Relaxed structures: FeVO3

Biaxial strain was applied to FeVO3 in the (0001) plane. Positive strain is tensile. The atoms and the rest of the lattice relaxed, so that the only stress is the imposed one.

FeVO3 (R3c), -3% biaxial strain in the (0001) plane, spin-polarized, relaxed in r2SCAN (VASP):
{"group": "R3c", "cell": {"a": 4.897, "c": 13.983}, "sites": [["Fe", "6a", 0, 0, 0.1471], ["O", "18b", 0.0339, 0.3447, 0.9191], ["V", "6a", 0, 0, 0.3457]]}

FeVO3 (R3c), -3% biaxial strain in the (0001) plane, spin-polarized, relaxed in PBEsol (VASP) (doubtful):
{"group": "R3c", "cell": {"a": 4.779, "c": 14.109}, "sites": [["Fe", "6a", 0, 0, 0.3427], ["O", "18b", 0.0064, 0.3462, 0.4165], ["V", "6a", 0, 0, 0.1577]]}

FeVO3 (R3c), -1.5% biaxial strain in the (0001) plane, spin-polarized, relaxed in r2SCAN (VASP):
{"group": "R3c", "cell": {"a": 4.973, "c": 13.783}, "sites": [["Fe", "6a", 0, 0, 0.3547], ["O", "18b", 0.0124, 0.3684, 0.4139], ["V", "6a", 0, 0, 0.1535]]}

FeVO3 (R3c), -1.5% biaxial strain in the (0001) plane, spin-polarized, relaxed in PBEsol (VASP) (doubtful):
{"group": "R3c", "cell": {"a": 4.852, "c": 14.037}, "sites": [["Fe", "6a", 0, 0, 0.3513], ["O", "18b", 0.0026, 0.3621, 0.4147], ["V", "6a", 0, 0, 0.1545]]}

FeVO3 (R3c), +1.5% biaxial strain in the (0001) plane, spin-polarized, relaxed in r2SCAN (VASP):
{"group": "R3c", "cell": {"a": 5.124, "c": 13.381}, "sites": [["Fe", "6a", 0, 0, 0.1418], ["O", "18b", 0.037, 0.3474, 0.9201], ["V", "6a", 0, 0, 0.348]]}

FeVO3 (R3c), +1.5% biaxial strain in the (0001) plane, spin-polarized, relaxed in PBEsol (VASP) (doubtful):
{"group": "R3c", "cell": {"a": 5.0, "c": 13.573}, "sites": [["Fe", "6a", 0, 0, 0.1443], ["O", "18b", 0.0327, 0.3375, 0.9194], ["V", "6a", 0, 0, 0.3474]]}

FeVO3 (R3c), +3% biaxial strain in the (0001) plane, spin-polarized, relaxed in r2SCAN (VASP):
{"group": "R3c", "cell": {"a": 5.2, "c": 13.172}, "sites": [["Fe", "6a", 0, 0, 0.36], ["O", "18b", 0.0146, 0.3713, 0.4128], ["V", "6a", 0, 0, 0.1514]]}

FeVO3 (R3c), +3% biaxial strain in the (0001) plane, spin-polarized, relaxed in PBEsol (VASP) (doubtful):
{"group": "R3c", "cell": {"a": 5.074, "c": 13.335}, "sites": [["Fe", "6a", 0, 0, 0.1424], ["O", "18b", 0.0339, 0.338, 0.9198], ["V", "6a", 0, 0, 0.3482]]}

FeVO3 (R3c), +3% biaxial strain in the (0001) plane, other dimensions held, spin-polarized, relaxed in r2SCAN (VASP):
{"group": "R3c", "cell": {"a": 5.2, "c": 13.585}, "sites": [["Fe", "6a", 0, 0, 0.3591], ["O", "18b", 0.0171, 0.3701, 0.4131], ["V", "6a", 0, 0, 0.1515]]}

FeVO3 (R3c), +3% biaxial strain in the (0001) plane, other dimensions held, spin-polarized, relaxed in PBEsol (VASP) (doubtful):
{"group": "R3c", "cell": {"a": 5.074, "c": 13.807}, "sites": [["Fe", "6a", 0, 0, 0.1441], ["O", "18b", 0.0336, 0.3377, 0.9191], ["V", "6a", 0, 0, 0.3488]]}
